Relaxed structures: TiIr

Biaxial strain was applied to TiIr in the (001) plane. Positive strain is tensile. Indices refer to the conventional cell of the ordered crystal (Cmmm). On the tetragonal axes of the simpler crystal in which Ti and Ir aren't told apart, (001) is of the type {100}. The atoms and the rest of the lattice relaxed, so that the only stress is the imposed one.

TiIr (Cmmm), relaxed in optB86b-vdW (VASP):
{"group": "Cmmm", "cell": {"a": 5.936, "b": 6.835, "c": 2.923}, "sites": [["Ir", "4j", 0, 0.2734, 0.5], ["Ti", "4g", 0.2312, 0, 0]]}

TiIr (Cmmm), relaxed in GAM (VASP):
{"group": "Cmmm", "cell": {"a": 5.95, "b": 6.825, "c": 2.941}, "sites": [["Ir", "4j", 0, 0.2702, 0.5], ["Ti", "4g", 0.2334, 0, 0]]}

TiIr (Cmmm), relaxed in vdW-DF-C09 (SIESTA):
{"group": "Cmmm", "cell": {"a": 5.915, "b": 6.796, "c": 2.915}, "sites": [["Ir", "4j", 0, 0.273, 0.5], ["Ti", "4g", 0.2314, 0, 0]]}

TiIr (Cmmm), -1.5% biaxial strain in the (001) plane, relaxed in r2SCAN (our DFT code):
{"group": "Cmmm", "cell": {"a": 5.848, "b": 6.74, "c": 2.953}, "sites": [["Ir", "4j", 0, 0.274, 0.5], ["Ti", "4g", 0.231, 0, 0]]}

TiIr (Cmmm), -1.5% biaxial strain in the (001) plane, relaxed in PBEsol (our DFT code):
{"group": "Cmmm", "cell": {"a": 5.806, "b": 6.703, "c": 2.941}, "sites": [["Ir", "4j", 0, 0.2722, 0.5], ["Ti", "4g", 0.2318, 0, 0]]}

TiIr (Cmmm), -1.5% biaxial strain in the (001) plane, relaxed in optB86b-vdW (VASP):
{"group": "Cmmm", "cell": {"a": 5.847, "b": 6.732, "c": 2.959}, "sites": [["Ir", "4j", 0, 0.2724, 0.5], ["Ti", "4g", 0.2315, 0, 0]]}

TiIr (Cmmm), -1.5% biaxial strain in the (001) plane, relaxed in GAM (VASP):
{"group": "Cmmm", "cell": {"a": 5.859, "b": 6.723, "c": 2.968}, "sites": [["Ir", "4j", 0, 0.2692, 0.5], ["Ti", "4g", 0.2339, 0, 0]]}

TiIr (Cmmm), -1.5% biaxial strain in the (001) plane, relaxed in HSE06 (our DFT code):
{"group": "Cmmm", "cell": {"a": 5.824, "b": 6.745, "c": 2.931}, "sites": [["Ir", "4j", 0, 0.2776, 0.5], ["Ti", "4g", 0.2293, 0, 0]]}

TiIr (Cmmm), -1.5% biaxial strain in the (001) plane, relaxed in vdW-DF-C09 (SIESTA):
{"group": "Cmmm", "cell": {"a": 5.826, "b": 6.694, "c": 2.948}, "sites": [["Ir", "4j", 0, 0.2718, 0.5], ["Ti", "4g", 0.2317, 0, 0]]}

TiIr (Cmmm), -0.75% biaxial strain in the (001) plane, relaxed in r2SCAN (our DFT code):
{"group": "Cmmm", "cell": {"a": 5.893, "b": 6.791, "c": 2.937}, "sites": [["Ir", "4j", 0, 0.2747, 0.5], ["Ti", "4g", 0.2308, 0, 0]]}

TiIr (Cmmm), -0.75% biaxial strain in the (001) plane, relaxed in PBEsol (our DFT code):
{"group": "Cmmm", "cell": {"a": 5.851, "b": 6.754, "c": 2.923}, "sites": [["Ir", "4j", 0, 0.2727, 0.5], ["Ti", "4g", 0.2317, 0, 0]]}

TiIr (Cmmm), -0.75% biaxial strain in the (001) plane, relaxed in optB86b-vdW (VASP):
{"group": "Cmmm", "cell": {"a": 5.892, "b": 6.784, "c": 2.94}, "sites": [["Ir", "4j", 0, 0.2729, 0.5], ["Ti", "4g", 0.2314, 0, 0]]}

TiIr (Cmmm), -0.75% biaxial strain in the (001) plane, relaxed in GAM (VASP):
{"group": "Cmmm", "cell": {"a": 5.904, "b": 6.774, "c": 2.954}, "sites": [["Ir", "4j", 0, 0.2697, 0.5], ["Ti", "4g", 0.2336, 0, 0]]}

TiIr (Cmmm), -0.75% biaxial strain in the (001) plane, relaxed in HSE06 (our DFT code):
{"group": "Cmmm", "cell": {"a": 5.869, "b": 6.797, "c": 2.919}, "sites": [["Ir", "4j", 0, 0.2782, 0.5], ["Ti", "4g", 0.2293, 0, 0]]}

TiIr (Cmmm), -0.75% biaxial strain in the (001) plane, relaxed in vdW-DF-C09 (SIESTA):
{"group": "Cmmm", "cell": {"a": 5.871, "b": 6.745, "c": 2.931}, "sites": [["Ir", "4j", 0, 0.2723, 0.5], ["Ti", "4g", 0.2316, 0, 0]]}

TiIr (Cmmm), +0.75% biaxial strain in the (001) plane, relaxed in r2SCAN (our DFT code):
{"group": "Cmmm", "cell": {"a": 5.982, "b": 6.894, "c": 2.909}, "sites": [["Ir", "4j", 0, 0.2757, 0.5], ["Ti", "4g", 0.2309, 0, 0]]}

TiIr (Cmmm), +0.75% biaxial strain in the (001) plane, relaxed in PBEsol (our DFT code):
{"group": "Cmmm", "cell": {"a": 5.939, "b": 6.856, "c": 2.891}, "sites": [["Ir", "4j", 0, 0.2736, 0.5], ["Ti", "4g", 0.2316, 0, 0]]}

TiIr (Cmmm), +0.75% biaxial strain in the (001) plane, relaxed in optB86b-vdW (VASP):
{"group": "Cmmm", "cell": {"a": 5.981, "b": 6.886, "c": 2.907}, "sites": [["Ir", "4j", 0, 0.2738, 0.5], ["Ti", "4g", 0.2313, 0, 0]]}

TiIr (Cmmm), +0.75% biaxial strain in the (001) plane, relaxed in GAM (VASP):
{"group": "Cmmm", "cell": {"a": 5.993, "b": 6.876, "c": 2.929}, "sites": [["Ir", "4j", 0, 0.2706, 0.5], ["Ti", "4g", 0.2332, 0, 0]]}

TiIr (Cmmm), +0.75% biaxial strain in the (001) plane, relaxed in HSE06 (our DFT code):
{"group": "Cmmm", "cell": {"a": 5.957, "b": 6.9, "c": 2.897}, "sites": [["Ir", "4j", 0, 0.2795, 0.5], ["Ti", "4g", 0.2294, 0, 0]]}

TiIr (Cmmm), +0.75% biaxial strain in the (001) plane, relaxed in vdW-DF-C09 (SIESTA):
{"group": "Cmmm", "cell": {"a": 5.959, "b": 6.847, "c": 2.897}, "sites": [["Ir", "4j", 0, 0.2733, 0.5], ["Ti", "4g", 0.2313, 0, 0]]}

TiIr (Cmmm), +1.5% biaxial strain in the (001) plane, relaxed in r2SCAN (our DFT code):
{"group": "Cmmm", "cell": {"a": 6.026, "b": 6.945, "c": 2.896}, "sites": [["Ir", "4j", 0, 0.2764, 0.5], ["Ti", "4g", 0.231, 0, 0]]}

TiIr (Cmmm), +1.5% biaxial strain in the (001) plane, relaxed in PBEsol (our DFT code):
{"group": "Cmmm", "cell": {"a": 5.983, "b": 6.907, "c": 2.876}, "sites": [["Ir", "4j", 0, 0.2739, 0.5], ["Ti", "4g", 0.2318, 0, 0]]}

TiIr (Cmmm), +1.5% biaxial strain in the (001) plane, relaxed in optB86b-vdW (VASP):
{"group": "Cmmm", "cell": {"a": 6.025, "b": 6.937, "c": 2.893}, "sites": [["Ir", "4j", 0, 0.2741, 0.5], ["Ti", "4g", 0.2315, 0, 0]]}

TiIr (Cmmm), +1.5% biaxial strain in the (001) plane, relaxed in GAM (VASP):
{"group": "Cmmm", "cell": {"a": 6.038, "b": 6.927, "c": 2.917}, "sites": [["Ir", "4j", 0, 0.2712, 0.5], ["Ti", "4g", 0.233, 0, 0]]}

TiIr (Cmmm), +1.5% biaxial strain in the (001) plane, relaxed in HSE06 (our DFT code):
{"group": "Cmmm", "cell": {"a": 6.002, "b": 6.951, "c": 2.887}, "sites": [["Ir", "4j", 0, 0.2802, 0.5], ["Ti", "4g", 0.2296, 0, 0]]}

TiIr (Cmmm), +1.5% biaxial strain in the (001) plane, relaxed in vdW-DF-C09 (SIESTA):
{"group": "Cmmm", "cell": {"a": 6.004, "b": 6.898, "c": 2.882}, "sites": [["Ir", "4j", 0, 0.2735, 0.5], ["Ti", "4g", 0.2315, 0, 0]]}

TiIr (Cmmm), +1.5% biaxial strain in the (001) plane, other dimensions held, relaxed in r2SCAN (our DFT code):
{"group": "Cmmm", "cell": {"a": 6.026, "b": 6.945, "c": 2.923}, "sites": [["Ir", "4j", 0, 0.2764, 0.5], ["Ti", "4g", 0.2315, 0, 0]]}

TiIr (Cmmm), +1.5% biaxial strain in the (001) plane, other dimensions held, relaxed in PBEsol (our DFT code):
{"group": "Cmmm", "cell": {"a": 5.983, "b": 6.907, "c": 2.906}, "sites": [["Ir", "4j", 0, 0.2739, 0.5], ["Ti", "4g", 0.2322, 0, 0]]}

TiIr (Cmmm), +1.5% biaxial strain in the (001) plane, other dimensions held, relaxed in optB86b-vdW (VASP):
{"group": "Cmmm", "cell": {"a": 6.025, "b": 6.937, "c": 2.923}, "sites": [["Ir", "4j", 0, 0.2742, 0.5], ["Ti", "4g", 0.2319, 0, 0]]}

TiIr (Cmmm), +1.5% biaxial strain in the (001) plane, other dimensions held, relaxed in GAM (VASP):
{"group": "Cmmm", "cell": {"a": 6.038, "b": 6.927, "c": 2.941}, "sites": [["Ir", "4j", 0, 0.2708, 0.5], ["Ti", "4g", 0.2335, 0, 0]]}

TiIr (Cmmm), +1.5% biaxial strain in the (001) plane, other dimensions held, relaxed in HSE06 (our DFT code):
{"group": "Cmmm", "cell": {"a": 6.002, "b": 6.951, "c": 2.908}, "sites": [["Ir", "4j", 0, 0.2801, 0.5], ["Ti", "4g", 0.2301, 0, 0]]}

TiIr (Cmmm), +1.5% biaxial strain in the (001) plane, other dimensions held, relaxed in vdW-DF-C09 (SIESTA):
{"group": "Cmmm", "cell": {"a": 6.004, "b": 6.898, "c": 2.915}, "sites": [["Ir", "4j", 0, 0.2735, 0.5], ["Ti", "4g", 0.2321, 0, 0]]}
